Sb2OSe2 (P4/nmm)

Sb2OSe2 was modelled from As2OSe2 (P4/nmm; itself made from Bi2OS2 by substitution) by replacing As by Sb.

We optimised the atoms and lattice with plane-wave PBE+D3(BJ) in GPAW, keeping the symmetry. We then ran the hybrid HSE06 (VASP) on the result. For comparison we relaxed it with the machine-learned potential MACE-MPA-0+D3(BJ) and LDA (VASP).

Computing times, on virtual CPUs of a shared server
Method | k-points | One run
PBE+D3(BJ) (GPAW) | 6×6×2 | 1.9 min on 4 CPUs
LDA (VASP) | 6×6×2 | not given
HSE06 (VASP) | 4×4×1 | not given
MACE-MPA-0+D3(BJ) | n/a | under 1 s on 1 CPU
One run is the wall time to compute the 10-atom cell from scratch, at fixed geometry with those k-points, plus any analysis of its bands, orbitals and charges, which differs between methods.

A machine-learned potential finds that this structure, once disturbed, distorts and gains at least 10 meV per atom. The HSE06 k-mesh misses a band edge, which was reached by a step of 0.36 eV along the PBE+D3(BJ) bands.

The crystal is tetragonal (P4/nmm). Its primitive cell in extended XYZ format, in Å:
10
Lattice="3.9375 0 0 0 3.9375 0 0 0 14.019" pbc="T T T"
O 0 0 7.009
O 1.969 1.969 7.009
Sb 0 1.969 12.168
Sb 1.969 0 1.85
Sb 1.969 0 8.215
Sb 0 1.969 5.804
Se 1.969 0 12.536
Se 0 1.969 1.483
Se 0 1.969 9.609
Se 1.969 0 4.41

At 0 K, local-orbital LDA in the program CP2K finds it unstable, with imaginary vibration at the zone centre (down to 56i cm⁻¹).

Property | Method and value
Band gap (eV) | HSE06 gives 0.12, LDA gives 0.00
Formation energy (eV/atom) | PBE+D3(BJ) gives −0.563, MACE-MPA-0+D3(BJ) gives −0.658
Volume per atom (Å³) | PBE+D3(BJ) gives 21.73, MACE-MPA-0+D3(BJ) gives 21.86, LDA gives 21.26
Highest TO phonon at Γ (cm⁻¹) | MACE-MPA-0+D3(BJ) gives 345